Computed properties of V3Mn3SnPb (P-6m2)

V3Mn3SnPb was built from V3Mn3Sn2 (P-6m2; itself made from Mn3Sn by substitution) by making a 1 + 1 superlattice of Sn and Pb (0001) planes.

Structure relaxed by PBEsol in the program VASP. Relaxed separately: the machine-learned potential PET-OMat-S.

Computing times, on virtual CPUs of a shared server
Method | k-points | One run
PBEsol (VASP) | 9×8×8 | 2.8 min on 4 CPUs
r2SCAN (VASP) | 9×8×8 | 4.4 min on 6 CPUs
PET-OMat-S | n/a | under 1 s on 1 CPU
One run is the wall time to compute the 8-atom cell from scratch, at fixed geometry with those k-points, plus any analysis of its bands, orbitals and charges, which differs between methods.

The density of states is a broadened average over interpolated bands, and can be 20% or more from the value at the Fermi level itself. The formation energy's elemental references include antiferromagnetic fcc Mn. Bulk V3Mn3SnPb (1 + 1 superlattice) was computed with parallel spins. At its relaxed geometry under PBEsol, one antiparallel start ends within 15 meV per magnetic atom, so the true order is left open.

The crystal is hexagonal (P-6m2). Its primitive cell in POSCAR format:
V3Mn3SnPb
1.0
0 0 4.2626
5.5946 0 0
-2.7973 4.8451 0
V Mn Pb Sn
3 3 1 1
Direct
0 0.854 0.7081
0 0.2919 0.146
0 0.854 0.146
0.5 0.1434 0.2868
0.5 0.7132 0.8566
0.5 0.1434 0.8566
0 0.3333 0.6667
0.5 0.6667 0.3333

Property | PBEsol | PET-OMat-S
Formation energy (eV/atom) | 0.122 | 0.131
Spin moment per atom (μB) | 0.33 | n/a
Volume per atom (Å³) | 14.44 | 14.78
Bulk modulus (GPa) | n/a | 103
Density of states within 0.4 eV of E_F (states/eV per atom) | 0.87 | n/a

It has no band gap in PBEsol, and the states at the Fermi level are mainly Mn d and V d.

At 0 K, PET-OMat-S finds no imaginary vibration in a supercell of 64 atoms. In PBEsol it is unstable against its elements.